Relaxed structures: SrMg6Al2

One point defect at a time was put into SrMg6Al2: Mg vacancy (site 1 of 3); Al vacancy; B interstitial. The perfect cell has 72 atoms. Its lattice was held, and the atoms relaxed.

SrMg6Al2 (P4/mmm), relaxed in r2SCAN+rVV10:
{"group": "P4/mmm", "cell": {"a": 4.606, "c": 10.267}, "sites": [["Al", "2h", 0.5, 0.5, 0.1265], ["Mg", "1b", 0, 0, 0.5], ["Mg", "1d", 0.5, 0.5, 0.5], ["Mg", "4i", 0, 0.5, 0.2881], ["Sr", "1a", 0, 0, 0]]}

A neutral Mg vacancy (site 1 of 3) in SrMg6Al2 (P4/mmm), 72-atom cell, relaxed in r2SCAN:
{"group": "I4/mmm", "cell": {"a": 13.059, "c": 20.565}, "sites": [["Al", "16n", 0, 0.2482, 0.1835], ["Al", "16n", 0, 0.2489, 0.311], ["Mg", "2b", 0, 0, 0.5], ["Mg", "4c", 0, 0.5, 0], ["Mg", "8h", 0.2481, 0.2481, 0.5], ["Mg", "8i", 0, 0.2568, 0], ["Mg", "8j", 0, 0.2487, 0.5], ["Mg", "16m", 0.1244, 0.1244, 0.3928], ["Mg", "16m", 0.1252, 0.1252, 0.1014], ["Mg", "32o", 0.1234, 0.3736, 0.3933], ["Sr", "4d", 0, 0.5, 0.25], ["Sr", "4e", 0, 0, 0.2476], ["Sr", "8f", 0.25, 0.25, 0.25]]}

A neutral Mg vacancy (site 1 of 3) in SrMg6Al2 (P4/mmm), 72-atom cell, relaxed in PBEsol:
{"group": "I4/mmm", "cell": {"a": 12.96, "c": 20.578}, "sites": [["Al", "16n", 0, 0.2482, 0.1847], ["Al", "16n", 0, 0.249, 0.3108], ["Mg", "2b", 0, 0, 0.5], ["Mg", "4c", 0, 0.5, 0], ["Mg", "8h", 0.2487, 0.2487, 0.5], ["Mg", "8i", 0, 0.2552, 0], ["Mg", "8j", 0, 0.2491, 0.5], ["Mg", "16m", 0.1245, 0.1245, 0.1023], ["Mg", "16m", 0.1246, 0.1246, 0.3927], ["Mg", "32o", 0.1239, 0.374, 0.3929], ["Sr", "4d", 0, 0.5, 0.25], ["Sr", "4e", 0, 0, 0.2482], ["Sr", "8f", 0.25, 0.25, 0.25]]}

A neutral Mg vacancy (site 1 of 3) in SrMg6Al2 (P4/mmm), 72-atom cell, relaxed in r2SCAN+rVV10:
{"group": "I4/mmm", "cell": {"a": 13.028, "c": 20.533}, "sites": [["Al", "16n", 0, 0.2482, 0.1835], ["Al", "16n", 0, 0.2489, 0.3109], ["Mg", "2b", 0, 0, 0.5], ["Mg", "4c", 0, 0.5, 0], ["Mg", "8h", 0.2481, 0.2481, 0.5], ["Mg", "8i", 0, 0.2568, 0], ["Mg", "8j", 0, 0.2487, 0.5], ["Mg", "16m", 0.1244, 0.1244, 0.3928], ["Mg", "16m", 0.125, 0.125, 0.1013], ["Mg", "32o", 0.1235, 0.3736, 0.3933], ["Sr", "4d", 0, 0.5, 0.25], ["Sr", "4e", 0, 0, 0.2477], ["Sr", "8f", 0.25, 0.25, 0.25]]}

A neutral Al vacancy in SrMg6Al2 (P4/mmm), 72-atom cell, relaxed in r2SCAN:
{"group": "I4mm", "cell": {"a": 13.059, "c": 20.565}, "sites": [["Al", "2a", 0, 0, 0.4378], ["Al", "2a", 0, 0, 0.5647], ["Al", "2a", 0, 0, 0.9334], ["Al", "4b", 0, 0.5, 0.0633], ["Al", "4b", 0, 0.5, 0.4363], ["Al", "8c", 0.2461, 0.2461, 0.0633], ["Al", "8c", 0.2498, 0.2498, 0.4361], ["Mg", "2a", 0, 0, 0.2513], ["Mg", "2a", 0, 0, 0.7517], ["Mg", "4b", 0, 0.5, 0.2495], ["Mg", "8c", 0.1234, 0.1234, 0.1464], ["Mg", "8c", 0.1245, 0.1245, 0.3562], ["Mg", "8c", 0.1257, 0.1257, 0.8554], ["Mg", "8c", 0.1263, 0.1263, 0.6443], ["Mg", "8c", 0.2499, 0.2499, 0.7509], ["Mg", "8d", 0, 0.2496, 0.2503], ["Mg", "8d", 0, 0.2511, 0.7499], ["Mg", "16e", 0.124, 0.3741, 0.1439], ["Mg", "16e", 0.1244, 0.375, 0.3557], ["Sr", "8d", 0, 0.2505, 0.5005], ["Sr", "8d", 0, 0.2515, 0.9977]]}

A neutral Al vacancy in SrMg6Al2 (P4/mmm), 72-atom cell, relaxed in PBEsol:
{"group": "I4mm", "cell": {"a": 12.96, "c": 20.578}, "sites": [["Al", "2a", 0, 0, 0.438], ["Al", "2a", 0, 0, 0.5638], ["Al", "2a", 0, 0, 0.9425], ["Al", "4b", 0, 0.5, 0.0627], ["Al", "4b", 0, 0.5, 0.4367], ["Al", "8c", 0.2468, 0.2468, 0.0625], ["Al", "8c", 0.2499, 0.2499, 0.4365], ["Mg", "2a", 0, 0, 0.2505], ["Mg", "2a", 0, 0, 0.7506], ["Mg", "4b", 0, 0.5, 0.2495], ["Mg", "8c", 0.1224, 0.1224, 0.1438], ["Mg", "8c", 0.1239, 0.1239, 0.8577], ["Mg", "8c", 0.1246, 0.1246, 0.3564], ["Mg", "8c", 0.1263, 0.1263, 0.6435], ["Mg", "8c", 0.2497, 0.2497, 0.7508], ["Mg", "8d", 0, 0.2493, 0.2498], ["Mg", "8d", 0, 0.25, 0.7503], ["Mg", "16e", 0.1244, 0.3743, 0.1434], ["Mg", "16e", 0.1248, 0.3751, 0.3561], ["Sr", "8d", 0, 0.2506, 0.5002], ["Sr", "8d", 0, 0.2532, 0.9981]]}

A neutral Al vacancy in SrMg6Al2 (P4/mmm), 72-atom cell, relaxed in r2SCAN+rVV10:
{"group": "I4mm", "cell": {"a": 13.028, "c": 20.533}, "sites": [["Al", "2a", 0, 0, 0.4378], ["Al", "2a", 0, 0, 0.5646], ["Al", "2a", 0, 0, 0.9351], ["Al", "4b", 0, 0.5, 0.0633], ["Al", "4b", 0, 0.5, 0.4363], ["Al", "8c", 0.2463, 0.2463, 0.0632], ["Al", "8c", 0.2498, 0.2498, 0.4361], ["Mg", "2a", 0, 0, 0.2512], ["Mg", "2a", 0, 0, 0.7513], ["Mg", "4b", 0, 0.5, 0.2495], ["Mg", "8c", 0.1232, 0.1232, 0.1459], ["Mg", "8c", 0.1245, 0.1245, 0.3561], ["Mg", "8c", 0.1254, 0.1254, 0.8557], ["Mg", "8c", 0.1263, 0.1263, 0.6443], ["Mg", "8c", 0.2499, 0.2499, 0.7509], ["Mg", "8d", 0, 0.2494, 0.2502], ["Mg", "8d", 0, 0.2509, 0.75], ["Mg", "16e", 0.1241, 0.3741, 0.1439], ["Mg", "16e", 0.1245, 0.375, 0.3557], ["Sr", "8d", 0, 0.2505, 0.5004], ["Sr", "8d", 0, 0.2517, 0.9978]]}

A neutral B interstitial in SrMg6Al2 (P4/mmm), 72-atom cell, relaxed in r2SCAN:
{"group": "I4mm", "cell": {"a": 13.059, "c": 20.565}, "sites": [["Al", "2a", 0, 0, 0.1869], ["Al", "2a", 0, 0, 0.3143], ["Al", "2a", 0, 0, 0.678], ["Al", "2a", 0, 0, 0.7991], ["Al", "4b", 0, 0.5, 0.1855], ["Al", "4b", 0, 0.5, 0.3121], ["Al", "8c", 0.2469, 0.2469, 0.8118], ["Al", "8c", 0.25, 0.25, 0.1849], ["B", "2a", 0, 0, 0.8967], ["Mg", "2a", 0, 0, 0.0067], ["Mg", "2a", 0, 0, 0.4964], ["Mg", "4b", 0, 0.5, 0.4996], ["Mg", "8c", 0.1252, 0.1252, 0.1058], ["Mg", "8c", 0.1255, 0.1255, 0.8958], ["Mg", "8c", 0.1263, 0.1263, 0.6028], ["Mg", "8c", 0.1269, 0.1269, 0.3927], ["Mg", "8c", 0.2492, 0.2492, 0.9997], ["Mg", "8d", 0, 0.2511, 0.4984], ["Mg", "8d", 0, 0.2532, 0.0013], ["Mg", "16e", 0.1238, 0.3742, 0.8931], ["Mg", "16e", 0.1243, 0.3747, 0.6051], ["Sr", "8d", 0, 0.2502, 0.2492], ["Sr", "8d", 0, 0.253, 0.7463]]}

A neutral B interstitial in SrMg6Al2 (P4/mmm), 72-atom cell, relaxed in PBEsol:
{"group": "I4mm", "cell": {"a": 12.96, "c": 20.578}, "sites": [["Al", "2a", 0, 0, 0.1875], ["Al", "2a", 0, 0, 0.3138], ["Al", "2a", 0, 0, 0.6792], ["Al", "2a", 0, 0, 0.8001], ["Al", "4b", 0, 0.5, 0.1861], ["Al", "4b", 0, 0.5, 0.3115], ["Al", "8c", 0.2471, 0.2471, 0.811], ["Al", "8c", 0.2499, 0.2499, 0.6854], ["B", "2a", 0, 0, 0.8983], ["Mg", "2a", 0, 0, 0.0078], ["Mg", "2a", 0, 0, 0.4964], ["Mg", "4b", 0, 0.5, 0.4995], ["Mg", "8c", 0.1253, 0.1253, 0.1064], ["Mg", "8c", 0.1259, 0.1259, 0.8949], ["Mg", "8c", 0.1262, 0.1262, 0.6034], ["Mg", "8c", 0.1269, 0.1269, 0.3921], ["Mg", "8c", 0.2492, 0.2492, 0.9996], ["Mg", "8d", 0, 0.251, 0.4983], ["Mg", "8d", 0, 0.2527, 0.0012], ["Mg", "16e", 0.1239, 0.3741, 0.8925], ["Mg", "16e", 0.1243, 0.3749, 0.6056], ["Sr", "8d", 0, 0.2503, 0.2491], ["Sr", "8d", 0, 0.2526, 0.7463]]}

A neutral B interstitial in SrMg6Al2 (P4/mmm), 72-atom cell, relaxed in r2SCAN+rVV10:
{"group": "I4mm", "cell": {"a": 13.028, "c": 20.533}, "sites": [["Al", "2a", 0, 0, 0.1869], ["Al", "2a", 0, 0, 0.3142], ["Al", "2a", 0, 0, 0.678], ["Al", "2a", 0, 0, 0.7992], ["Al", "4b", 0, 0.5, 0.1855], ["Al", "4b", 0, 0.5, 0.3121], ["Al", "8c", 0.247, 0.247, 0.8117], ["Al", "8c", 0.25, 0.25, 0.6849], ["B", "2a", 0, 0, 0.8969], ["Mg", "2a", 0, 0, 0.007], ["Mg", "2a", 0, 0, 0.4965], ["Mg", "4b", 0, 0.5, 0.4996], ["Mg", "8c", 0.1252, 0.1252, 0.1058], ["Mg", "8c", 0.1257, 0.1257, 0.8957], ["Mg", "8c", 0.1263, 0.1263, 0.6028], ["Mg", "8c", 0.1268, 0.1268, 0.3927], ["Mg", "8c", 0.2492, 0.2492, 0.9997], ["Mg", "8d", 0, 0.2511, 0.4983], ["Mg", "8d", 0, 0.253, 0.0013], ["Mg", "16e", 0.1239, 0.3742, 0.8931], ["Mg", "16e", 0.1243, 0.3748, 0.6051], ["Sr", "8d", 0, 0.2502, 0.2492], ["Sr", "8d", 0, 0.2529, 0.7463]]}
